Crystal record: In3Al2N3As2 (Cm)

The starting structure is that of InN (F-43m), with 2/5 of the N replaced by As and 2/5 of the In replaced by Al in one ordered arrangement.

r2SCAN: meta-GGA DFT (VASP), gave the structure
PBEsol: plane-wave DFT (VASP), relaxed for itself
PET-OMat-S: machine-learned potential, relaxed for itself

Computing times, on virtual CPUs of a shared AMD EPYC server
Method | k-points | One run
r2SCAN (VASP) | 9×9×9 | not given
PBEsol (VASP) | 9×9×9 | not given
rSCAN (GPAW) | 9×9×9 | 48 min on 8 CPUs
HSE06 (VASP) | 5×5×5 | not given
PET-OMat-S | n/a | under 1 s on 1 CPU
One run is the wall time to compute the 10-atom cell from scratch, at fixed geometry with those k-points, plus any analysis of its bands, orbitals and charges, which differs between methods.

Optical values are for the mean permittivity over polarisations, from direct transitions, broadened by 0.1 eV or more, and lack excitons, local fields and phonons. They have a k-mesh of their own (12×12×12), which can leave them a few per cent off. Free electrons have Gaussian fillings of 0.2 eV here, and an assumed damping of 0.1 eV. In tests on transparent crystals, the index at 589 nm was typically 11% too high in PBEsol and 6% too high in r2SCAN. In tests on known metals, the reflectance of orange or red light was typically 5 points off, but up to 30 in coloured ones such as copper and gold. In tests on known crystals, the index and extinction at 193 nm were typically 0.1 off, and at times 0.6. The density of states is a broadened average over interpolated bands, and can be 20% or more from the value at the Fermi level itself.

Property | r2SCAN | PBEsol | PET-OMat-S
Formation energy (eV/atom) | −0.412 | −0.282 | −0.260
Volume per atom (Å³) | 17.54 | 17.43 | 18.05
Reflectance at 589 nm (%) | 26.9 | 30.2 | n/a
Refractive index at 589 nm | 3.12 | 3.37 | n/a
Extinction coefficient at 193 nm | 2.06 | 2.12 | n/a
Bulk modulus (GPa) | n/a | n/a | 90
Density of states at E_F (states/eV per atom) | 0.05 | 0.08 | n/a

It has no band gap in r2SCAN.

At 0 K, PET-OMat-S finds no imaginary vibration in a supercell of 40 atoms.

The crystal is monoclinic (Cm). Its primitive cell in POSCAR format:
In3Al2N3As2
1.0
0 -3.6546 0
-6.1455 1.8273 0.1654
-1.4624 1.8273 -7.7717
N Al As In
3 2 2 3
Direct
0.9817 0.7126 0.2507
0.5821 0.516 0.6481
0.2283 0.3911 0.0655
0.8041 0.4479 0.1602
0.414 0.2335 0.5945
0.7878 0.1586 0.417
0.4082 0.9664 0.85
0.0456 0.0254 0.0657
0.5689 0.7364 0.4013
0.1794 0.562 0.7969